Relaxed structures: Al4N3P

In Al4N3P, every Al atom was replaced by Ga or In. Each began in the structure of Al4N3P, and the atoms and the lattice relaxed within its symmetry.

Al4N3P (P-43m), relaxed in r2SCAN+D3(BJ)-ATM (our DFT code):
{"group": "P-43m", "cell": {"a": 4.642}, "sites": [["Al", "4e", 0.2725, 0.2725, 0.7275], ["N", "3c", 0, 0.5, 0.5], ["P", "1a", 0, 0, 0]]}

Al4N3P (P-43m), relaxed in AM05 (SIESTA):
{"group": "P-43m", "cell": {"a": 4.668}, "sites": [["Al", "4e", 0.2726, 0.2726, 0.7274], ["N", "3c", 0, 0.5, 0.5], ["P", "1a", 0, 0, 0]]}

Ga4N3P (P-43m), relaxed in r2SCAN (our DFT code):
{"group": "P-43m", "cell": {"a": 4.746}, "sites": [["Ga", "4e", 0.2693, 0.2693, 0.7307], ["N", "3c", 0, 0.5, 0.5], ["P", "1a", 0, 0, 0]]}

Ga4N3P (P-43m), relaxed in r2SCAN+D3(BJ)-ATM (our DFT code):
{"group": "P-43m", "cell": {"a": 4.734}, "sites": [["Ga", "4e", 0.2694, 0.2694, 0.7306], ["N", "3c", 0, 0.5, 0.5], ["P", "1a", 0, 0, 0]]}

In4N3P (P-43m), relaxed in r2SCAN (our DFT code):
{"group": "P-43m", "cell": {"a": 5.225}, "sites": [["In", "4e", 0.2693, 0.2693, 0.7307], ["N", "3c", 0, 0.5, 0.5], ["P", "1a", 0, 0, 0]]}

In4N3P (P-43m), relaxed in r2SCAN+D3(BJ)-ATM (our DFT code):
{"group": "P-43m", "cell": {"a": 5.211}, "sites": [["In", "4e", 0.2694, 0.2694, 0.7306], ["N", "3c", 0, 0.5, 0.5], ["P", "1a", 0, 0, 0]]}

In4N3P (P-43m), relaxed in AM05 (SIESTA):
{"group": "P-43m", "cell": {"a": 5.252}, "sites": [["In", "4e", 0.2689, 0.2689, 0.7311], ["N", "3c", 0, 0.5, 0.5], ["P", "1a", 0, 0, 0]]}

Ga4N3P (P-43m), held on the lattice of Al4N3P, relaxed in r2SCAN (our DFT code):
{"group": "P-43m", "cell": {"a": 4.654}, "sites": [["Ga", "4e", 0.2699, 0.2699, 0.7301], ["N", "3c", 0, 0.5, 0.5], ["P", "1a", 0, 0, 0]]}

Ga4N3P (P-43m), held on the lattice of Al4N3P, relaxed in PBEsol (our DFT code):
{"group": "P-43m", "cell": {"a": 4.657}, "sites": [["Ga", "4e", 0.2702, 0.2702, 0.7298], ["N", "3c", 0, 0.5, 0.5], ["P", "1a", 0, 0, 0]]}

Ga4N3P (P-43m), held on the lattice of Al4N3P, relaxed in r2SCAN+D3(BJ)-ATM (our DFT code):
{"group": "P-43m", "cell": {"a": 4.642}, "sites": [["Ga", "4e", 0.27, 0.27, 0.73], ["N", "3c", 0, 0.5, 0.5], ["P", "1a", 0, 0, 0]]}
